Relaxed structures: ScGa3O6

A uniaxial stress strained ScGa3O6 along [11-20]. Positive strain is tensile. The atoms and the rest of the lattice relaxed, so that the only stress is the imposed one.

ScGa3O6 (R3), +0.75% uniaxial strain along [11-20], relaxed in PBE (Quantum ESPRESSO):
10
Lattice="2.5811 -1.4713 4.598 -0.0053 2.9585 4.6061 -2.5915 -1.4712 4.6039" pbc="T T T"
Sc -0.005 -0.003 1.951
Ga -0.01 0.011 4.893
O 0.692 -1.594 5.733
O -1.759 0.206 5.733
O 1.047 1.407 5.733
O -0.997 -1.476 8.072
O 1.788 -0.094 8.076
O -0.816 1.597 8.077
Ga -0.009 0.006 8.929
Ga -0.011 0.02 11.843

ScGa3O6 (R3), +1.5% uniaxial strain along [11-20], relaxed in PBE (Quantum ESPRESSO):
10
Lattice="2.5951 -1.4622 4.5864 -0.011 2.9543 4.6022 -2.616 -1.4616 4.5984" pbc="T T T"
Sc -0.009 -0.005 1.947
Ga -0.021 0.021 4.889
O 0.69 -1.584 5.723
O -1.779 0.211 5.724
O 1.049 1.408 5.725
O -1.013 -1.462 8.056
O 1.795 -0.085 8.064
O -0.83 1.6 8.067
Ga -0.018 0.011 8.914
Ga -0.023 0.038 11.827

ScGa3O6 (R3), +2.25% uniaxial strain along [11-20], relaxed in PBE (Quantum ESPRESSO):
10
Lattice="2.6086 -1.4548 4.5749 -0.0175 2.9495 4.5977 -2.6409 -1.4532 4.5938" pbc="T T T"
Sc -0.013 -0.008 1.943
Ga -0.033 0.028 4.886
O 0.687 -1.575 5.714
O -1.8 0.214 5.716
O 1.05 1.409 5.717
O -1.029 -1.451 8.039
O 1.801 -0.078 8.052
O -0.846 1.602 8.057
Ga -0.029 0.015 8.899
Ga -0.036 0.052 11.811

ScGa3O6 (R3), +2.25% uniaxial strain along [11-20], other dimensions held, relaxed in PBE (Quantum ESPRESSO):
10
Lattice="2.6248 -1.4821 4.6121 0 2.9641 4.6121 -2.6248 -1.4821 4.6121" pbc="T T T"
Sc -0.006 -0.009 1.956
Ga -0.01 0.008 4.912
O 0.71 -1.607 5.745
O -1.783 0.199 5.739
O 1.068 1.406 5.74
O -1.001 -1.489 8.081
O 1.828 -0.103 8.096
O -0.815 1.594 8.089
Ga 0.001 -0.008 8.949
Ga 0.008 0.01 11.875
